Crystal record: Be15Zr6Ni8 (Fm-3m)

The starting structure is Materials Project mp-1207425.

VASP relaxed the atoms and the lattice in PBE, with PBE PAW potentials (Be, Ni_pv, Zr_sv), a 520 eV cutoff, Gaussian smearing of 0.1 eV and 4×4×4 k-points along the computed cell's own vectors. The spins are collinear and spin–orbit coupling is left out, so no moment has an orbital part. An atom's moment is the part within a sphere round it, so the atoms' moments needn't add up to the cell's.

Computing times, on virtual CPUs of a shared Intel Xeon server
Method | k-points | Work | Runs | Total CPU time
PBE (VASP) | 4×4×4 | 1 cell of 29 atoms, relaxed | 4 | 2.5 h
A total includes any relaxation, mostly from another method's geometry, and further runs for band edges, spin states, other properties or references, whose cells and meshes can differ.

The PBE formation energy is against the pure elements, each relaxed by the same method, and has no fitted corrections. In a test on known compounds, such values lay typically 0.05 eV per atom from measured enthalpies, and over 0.18 in one case of ten. It doesn't show whether the crystal is stable against other compounds.

The crystal is cubic, Fm-3m (No. 225), with a = 11.030 Å. These and the sites are of the conventional cell, and the computed one has 29 atoms.

Element | Site | Position | Spin moment in PBE (μB)
Be | 32f | 0.1773, 0.1773, 0.1773 | 0.00
Be | 24d | 0, 1/4, 1/4 | 0.00
Be | 4b | 0, 0, 1/2 | 0.00
Ni | 32f | 0.1243, 0.1243, 0.3757 | 0.00
Zr | 24e | 0, 0, 0.2101 | 0.00

Property | Method and value
Net spin moment of the 29-atom cell | PBE gives 0.00 μB
Formation energy | PBE gives −0.393 eV/atom
Volume | PBE gives 11.57 Å³ per atom

In PBE the state given has no atom with a moment of 0.1 μB or more, and no gap or one of under 0.1 eV. Its spins started with sizes of 1.5 μB on Ni. The crystal was first relaxed from a start with parallel spins, and two other patterns of signs were then tried at that geometry. Both ended with much the same moments as the first. An order that wasn't tried may lie lower. The relaxation kept the symmetry of the atoms and their starting spins. Any distortions of under 0.02 Å were then averaged out.